Relaxed structures: CrRuFeGa

Superlattices of CrRuFeGa and CrRuFeIn were built with (001) interfaces. Each has n planes of Ga and then n of In, and n was varied. Each stands free: its atoms and lattice relaxed, so the two kinds of layer share one in-plane lattice. The two pure crystals are given unstrained, in the same structure.

CrRuFeGa (F-43m), spin-polarized, relaxed in PBEsol (GPAW):
{"group": "F-43m", "cell": {"a": 5.797}, "sites": [["Cr", "4a", 0, 0, 0], ["Fe", "4c", 0.25, 0.25, 0.25], ["Ga", "4b", 0, 0, 0.5], ["Ru", "4d", 0.25, 0.25, 0.75]]}

CrRuFeGa (F-43m), spin-polarized, relaxed in N12 (VASP):
{"group": "F-43m", "cell": {"a": 5.788}, "sites": [["Cr", "4a", 0, 0, 0], ["Fe", "4c", 0.25, 0.25, 0.25], ["Ga", "4b", 0, 0, 0.5], ["Ru", "4d", 0.25, 0.25, 0.75]]}

Cr2Ru2Fe2InGa (P-4m2), 1 + 1 superlattice, spin-polarized, relaxed in N12 (VASP):
{"group": "P-4m2", "cell": {"a": 4.159, "c": 5.967}, "sites": [["Cr", "1a", 0, 0, 0], ["Cr", "1c", 0.5, 0.5, 0.5], ["Fe", "2g", 0, 0.5, 0.7346], ["Ga", "1d", 0, 0, 0.5], ["In", "1b", 0.5, 0.5, 0], ["Ru", "2g", 0, 0.5, 0.2653]]}

Cr2Ru2Fe2InGa (P-4m2), 1 + 1 superlattice, spin-polarized, relaxed in r2SCAN (VASP) (doubtful):
{"group": "P-4m2", "cell": {"a": 4.31, "c": 5.907}, "sites": [["Cr", "1a", 0, 0, 0], ["Cr", "1c", 0.5, 0.5, 0.5], ["Fe", "2g", 0, 0.5, 0.7351], ["Ga", "1d", 0, 0, 0.5], ["In", "1b", 0.5, 0.5, 0], ["Ru", "2g", 0, 0.5, 0.2708]]}
